Relaxed structures: CdZn2Se3

In CdZn2Se3 at 1.5 GPa, every Se atom was replaced by S or Te. Each began in the structure of CdZn2Se3, and the atoms and the lattice relaxed at 1.5 GPa within its symmetry.

CdZn2Se3 (P3m1), at 1.5 GPa, relaxed in r2SCAN+rVV10 (our DFT code):
{"group": "P3m1", "cell": {"a": 4.047, "c": 10.049}, "sites": [["Cd", "1a", 0, 0, 0.6726], ["Se", "1a", 0, 0, 0.9318], ["Se", "1b", "1/3", "2/3", 0.2491], ["Se", "1c", "2/3", "1/3", 0.5645], ["Zn", "1b", "1/3", "2/3", 0.0078], ["Zn", "1c", "2/3", "1/3", 0.3242]]}

CdZn2Se3 (P3m1), at 1.5 GPa, relaxed in r2SCANh (our DFT code):
{"group": "P3m1", "cell": {"a": 4.065, "c": 10.077}, "sites": [["Cd", "1a", 0, 0, 0.672], ["Se", "1a", 0, 0, 0.9314], ["Se", "1b", "1/3", "2/3", 0.2492], ["Se", "1c", "2/3", "1/3", 0.5652], ["Zn", "1b", "1/3", "2/3", 0.0077], ["Zn", "1c", "2/3", "1/3", 0.3245]]}

CdZn2Se3 (P3m1), at 1.5 GPa, relaxed in PBEsol+D3(BJ) (SIESTA):
{"group": "P3m1", "cell": {"a": 4.036, "c": 9.977}, "sites": [["Cd", "1a", 0, 0, 0.6725], ["Se", "1a", 0, 0, 0.9313], ["Se", "1b", "1/3", "2/3", 0.2497], ["Se", "1c", "2/3", "1/3", 0.5661], ["Zn", "1b", "1/3", "2/3", 0.0066], ["Zn", "1c", "2/3", "1/3", 0.3239]]}

CdZn2S3 (P3m1), at 1.5 GPa, relaxed in HSE06 (our DFT code):
{"group": "P3m1", "cell": {"a": 3.904, "c": 9.668}, "sites": [["Cd", "1a", 0, 0, 0.6715], ["S", "1a", 0, 0, 0.9316], ["S", "1b", "1/3", "2/3", 0.2492], ["S", "1c", "2/3", "1/3", 0.5649], ["Zn", "1b", "1/3", "2/3", 0.0082], ["Zn", "1c", "2/3", "1/3", 0.3246]]}

CdZn2S3 (P3m1), at 1.5 GPa, relaxed in PBEsol (our DFT code):
{"group": "P3m1", "cell": {"a": 3.854, "c": 9.571}, "sites": [["Cd", "1a", 0, 0, 0.6727], ["S", "1a", 0, 0, 0.9325], ["S", "1b", "1/3", "2/3", 0.2491], ["S", "1c", "2/3", "1/3", 0.5636], ["Zn", "1b", "1/3", "2/3", 0.0083], ["Zn", "1c", "2/3", "1/3", 0.3239]]}

CdZn2S3 (P3m1), at 1.5 GPa, relaxed in r2SCAN (our DFT code):
{"group": "P3m1", "cell": {"a": 3.88, "c": 9.647}, "sites": [["Cd", "1a", 0, 0, 0.6726], ["S", "1a", 0, 0, 0.9327], ["S", "1b", "1/3", "2/3", 0.2489], ["S", "1c", "2/3", "1/3", 0.563], ["Zn", "1b", "1/3", "2/3", 0.0088], ["Zn", "1c", "2/3", "1/3", 0.3239]]}

CdZn2S3 (P3m1), at 1.5 GPa, relaxed in r2SCAN+rVV10 (our DFT code):
{"group": "P3m1", "cell": {"a": 3.863, "c": 9.617}, "sites": [["Cd", "1a", 0, 0, 0.6731], ["S", "1a", 0, 0, 0.9328], ["S", "1b", "1/3", "2/3", 0.2488], ["S", "1c", "2/3", "1/3", 0.5627], ["Zn", "1b", "1/3", "2/3", 0.0088], ["Zn", "1c", "2/3", "1/3", 0.3237]]}

CdZn2S3 (P3m1), at 1.5 GPa, relaxed in SCAN+rVV10 (VASP):
{"group": "P3m1", "cell": {"a": 3.861, "c": 9.586}, "sites": [["Cd", "1a", 0, 0, 0.6732], ["S", "1a", 0, 0, 0.9337], ["S", "1b", "1/3", "2/3", 0.2492], ["S", "1c", "2/3", "1/3", 0.5621], ["Zn", "1b", "1/3", "2/3", 0.0097], ["Zn", "1c", "2/3", "1/3", 0.3221]]}

CdZn2S3 (P3m1), at 1.5 GPa, relaxed in PBEsol+D3(BJ) (SIESTA):
{"group": "P3m1", "cell": {"a": 3.839, "c": 9.544}, "sites": [["Cd", "1a", 0, 0, 0.6729], ["S", "1a", 0, 0, 0.9321], ["S", "1b", "1/3", "2/3", 0.2493], ["S", "1c", "2/3", "1/3", 0.564], ["Zn", "1b", "1/3", "2/3", 0.0081], ["Zn", "1c", "2/3", "1/3", 0.3236]]}

CdZn2Te3 (P3m1), at 1.5 GPa, relaxed in HSE06 (our DFT code):
{"group": "P3m1", "cell": {"a": 4.388, "c": 10.826}, "sites": [["Cd", "1a", 0, 0, 0.6709], ["Te", "1a", 0, 0, 0.929], ["Te", "1b", "1/3", "2/3", 0.2495], ["Te", "1c", "2/3", "1/3", 0.5688], ["Zn", "1b", "1/3", "2/3", 0.0059], ["Zn", "1c", "2/3", "1/3", 0.3258]]}

CdZn2Te3 (P3m1), at 1.5 GPa, relaxed in PBEsol (our DFT code):
{"group": "P3m1", "cell": {"a": 4.335, "c": 10.705}, "sites": [["Cd", "1a", 0, 0, 0.6716], ["Te", "1a", 0, 0, 0.9297], ["Te", "1b", "1/3", "2/3", 0.2495], ["Te", "1c", "2/3", "1/3", 0.5679], ["Zn", "1b", "1/3", "2/3", 0.006], ["Zn", "1c", "2/3", "1/3", 0.3253]]}

CdZn2Te3 (P3m1), at 1.5 GPa, relaxed in r2SCAN (our DFT code):
{"group": "P3m1", "cell": {"a": 4.371, "c": 10.805}, "sites": [["Cd", "1a", 0, 0, 0.6715], ["Te", "1a", 0, 0, 0.9298], ["Te", "1b", "1/3", "2/3", 0.2494], ["Te", "1c", "2/3", "1/3", 0.5676], ["Zn", "1b", "1/3", "2/3", 0.0064], ["Zn", "1c", "2/3", "1/3", 0.3253]]}

CdZn2Te3 (P3m1), at 1.5 GPa, relaxed in WC (GPAW):
{"group": "P3m1", "cell": {"a": 4.327, "c": 10.684}, "sites": [["Cd", "1a", 0, 0, 0.6716], ["Te", "1a", 0, 0, 0.9295], ["Te", "1b", "1/3", "2/3", 0.2495], ["Te", "1c", "2/3", "1/3", 0.5681], ["Zn", "1b", "1/3", "2/3", 0.0059], ["Zn", "1c", "2/3", "1/3", 0.3253]]}

CdZn2Te3 (P3m1), at 1.5 GPa, relaxed in r2SCAN+rVV10 (our DFT code):
{"group": "P3m1", "cell": {"a": 4.346, "c": 10.755}, "sites": [["Cd", "1a", 0, 0, 0.672], ["Te", "1a", 0, 0, 0.9299], ["Te", "1b", "1/3", "2/3", 0.2493], ["Te", "1c", "2/3", "1/3", 0.5673], ["Zn", "1b", "1/3", "2/3", 0.0064], ["Zn", "1c", "2/3", "1/3", 0.3251]]}

CdZn2Te3 (P3m1), at 1.5 GPa, relaxed in SCAN+rVV10 (VASP):
{"group": "P3m1", "cell": {"a": 4.339, "c": 10.726}, "sites": [["Cd", "1a", 0, 0, 0.6716], ["Te", "1a", 0, 0, 0.9297], ["Te", "1b", "1/3", "2/3", 0.2494], ["Te", "1c", "2/3", "1/3", 0.5671], ["Zn", "1b", "1/3", "2/3", 0.0069], ["Zn", "1c", "2/3", "1/3", 0.3252]]}

CdZn2Te3 (P3m1), at 1.5 GPa, relaxed in r2SCANh (our DFT code):
{"group": "P3m1", "cell": {"a": 4.367, "c": 10.796}, "sites": [["Cd", "1a", 0, 0, 0.6714], ["Te", "1a", 0, 0, 0.9295], ["Te", "1b", "1/3", "2/3", 0.2494], ["Te", "1c", "2/3", "1/3", 0.5679], ["Zn", "1b", "1/3", "2/3", 0.0063], ["Zn", "1c", "2/3", "1/3", 0.3255]]}

CdZn2Te3 (P3m1), at 1.5 GPa, relaxed in PBEsol+D3(BJ) (SIESTA):
{"group": "P3m1", "cell": {"a": 4.324, "c": 10.656}, "sites": [["Cd", "1a", 0, 0, 0.672], ["Te", "1a", 0, 0, 0.9295], ["Te", "1b", "1/3", "2/3", 0.2495], ["Te", "1c", "2/3", "1/3", 0.5689], ["Zn", "1b", "1/3", "2/3", 0.0048], ["Zn", "1c", "2/3", "1/3", 0.3253]]}
